Relaxed structures: SnGe4

One point defect at a time was put into SnGe4: Sn-on-Ge antisite (site 2 of 4); H interstitial. The perfect cell has 30 atoms. Its lattice was held, and the atoms relaxed.

SnGe4 (C2/m), relaxed in r2SCAN:
{"group": "C2/m", "cell": {"a": 13.739, "b": 4.141, "c": 10.14, "beta": 119.38}, "sites": [["Ge", "4i", 0.0059, 0, 0.3819], ["Ge", "4i", 0.0858, 0.5, 0.7637], ["Ge", "4i", 0.0925, 0.5, 0.0101], ["Ge", "4i", 0.2009, 0, 0.4312], ["Sn", "4i", 0.2025, 0, 0.1715]]}

A neutral Sn-on-Ge antisite (site 2 of 4) in SnGe4 (C2/m), 30-atom cell, relaxed in r2SCAN:
30
Lattice="-6.8696 -6.2122 -0.0085 -6.8696 6.2122 -0.0085 4.9851 0 -8.8299" pbc="T T T"
Ge -0.651 -4.141 -8.744
Ge -0.691 -0.005 -8.734
Ge -0.691 4.147 -8.734
Sn 0.021 -2.061 -7.318
Sn -6.849 -0.01 -7.327
Sn 0.074 2.071 -7.347
Ge -4.223 -4.141 -6.758
Ge -4.269 -0.112 -6.822
Ge -4.269 4.254 -6.822
Ge -3.702 -2.096 -5.466
Ge -10.572 0.025 -5.474
Sn -3.708 2.071 -5.476
Ge -1.272 -2.075 -5.017
Ge -8.142 0.004 -5.026
Ge -1.14 2.071 -5.024
Ge -7.447 -2.063 -3.821
Ge -0.577 -0.008 -3.812
Ge -7.518 2.071 -3.786
Ge -5.031 -2.053 -3.371
Ge 1.839 -0.017 -3.362
Ge -5.118 2.071 -3.274
Ge -4.532 -4.141 -2.098
Ge -4.513 -0.001 -2.056
Ge -4.513 4.143 -2.056
Sn -8.786 -2.099 -1.549
Sn -1.917 0.028 -1.54
Sn -8.84 2.071 -1.513
Ge -8.065 -4.141 -0.093
Ge -8.105 -0.021 -0.142
Ge -8.105 4.162 -0.142

A neutral Sn-on-Ge antisite (site 2 of 4) in SnGe4 (C2/m), 30-atom cell, relaxed in PBEsol:
30
Lattice="-6.8637 -6.2065 -0.0099 -6.8637 6.2065 -0.0099 4.979 0 -8.8202" pbc="T T T"
Ge -0.648 -4.138 -8.736
Ge -0.692 -0.006 -8.726
Ge -0.692 4.144 -8.726
Sn 0.02 -2.06 -7.309
Sn -6.844 -0.009 -7.318
Sn 0.074 2.069 -7.343
Ge -4.268 -0.113 -6.814
Ge -4.268 4.251 -6.814
Ge -4.223 -4.138 -6.748
Ge -3.701 -2.094 -5.46
Ge -10.564 0.025 -5.469
Sn -3.706 2.069 -5.472
Ge -1.272 -2.074 -5.011
Ge -8.136 0.005 -5.021
Ge -1.138 2.069 -5.022
Ge -7.441 -2.061 -3.82
Ge -0.578 -0.008 -3.81
Ge -7.513 2.069 -3.783
Ge -5.026 -2.05 -3.368
Ge 1.838 -0.019 -3.358
Ge -5.113 2.069 -3.27
Ge -4.53 -4.138 -2.103
Ge -4.507 -0.002 -2.056
Ge -4.507 4.139 -2.056
Sn -8.779 -2.1 -1.551
Sn -1.915 0.031 -1.541
Sn -8.837 2.069 -1.513
Ge -8.057 -4.138 -0.091
Ge -8.1 -0.021 -0.145
Ge -8.1 4.159 -0.145

A neutral H interstitial in SnGe4 (C2/m), 30-atom cell, relaxed in r2SCAN:
31
Lattice="-6.8696 -6.2122 -0.0085 -6.8696 6.2122 -0.0085 4.9851 0 -8.8299" pbc="T T T"
Ge -0.738 -4.141 -8.687
Ge -0.673 0.022 -8.734
Ge -0.673 4.12 -8.734
Sn 0.036 -2.056 -7.322
Sn -6.834 -0.015 -7.331
Sn 0.028 2.071 -7.284
Ge -4.276 -4.141 -6.707
Ge -4.264 -0.029 -6.681
Ge -4.264 4.171 -6.681
Ge -3.686 2.071 -5.474
Ge -3.733 -2.097 -5.413
Ge -10.602 0.026 -5.422
Ge -8.163 -0.045 -5.052
Ge -1.293 -2.025 -5.044
Ge -1.276 2.071 -5
Ge -7.336 2.071 -4.087
Ge -7.495 -2.077 -3.79
Ge -0.625 0.007 -3.782
Ge -4.986 2.071 -3.396
Ge -5.07 -2.069 -3.34
Ge 1.799 -0.002 -3.331
H -8.011 2.071 -2.608
Ge -4.54 0.005 -2.084
Ge -4.54 4.137 -2.084
Ge -4.635 -4.141 -2.048
Sn -8.834 -2.079 -1.509
Sn -1.965 0.008 -1.5
Sn -9.108 2.071 -1.026
Ge -8.153 -4.141 -0.06
Ge -8.1 -0.073 -0.01
Ge -8.1 4.215 -0.01

A neutral H interstitial in SnGe4 (C2/m), 30-atom cell, relaxed in PBEsol:
31
Lattice="-6.8637 -6.2065 -0.0099 -6.8637 6.2065 -0.0099 4.979 0 -8.8202" pbc="T T T"
Ge -3.111 -0.08 -8.829
Ge -3.111 4.218 -8.829
Ge -0.738 -4.138 -8.682
Ge -0.669 0.022 -8.725
Ge -0.669 4.116 -8.725
Sn 0.038 -2.057 -7.316
Sn -6.825 -0.011 -7.326
Sn 0.027 2.069 -7.274
Ge -4.275 -4.138 -6.7
Ge -4.263 -0.029 -6.673
Ge -4.263 4.166 -6.673
Ge -3.684 2.069 -5.473
Ge -3.732 -2.094 -5.411
Ge -10.595 0.026 -5.421
Ge -8.158 -0.048 -5.052
Ge -1.295 -2.021 -5.042
Ge -1.276 2.069 -4.994
Ge -7.333 2.069 -4.086
Ge -7.489 -2.076 -3.79
Ge -0.625 0.007 -3.78
Ge -4.981 2.069 -3.395
Ge -5.066 -2.064 -3.34
Ge 1.798 -0.005 -3.33
H -8.002 2.069 -2.584
Ge -4.637 -4.138 -2.056
Ge -4.535 0.005 -2.086
Ge -4.535 4.132 -2.086
Sn -8.828 -2.078 -1.513
Sn -1.964 0.01 -1.503
Sn -9.114 2.069 -1.01
Ge -8.148 -4.138 -0.063
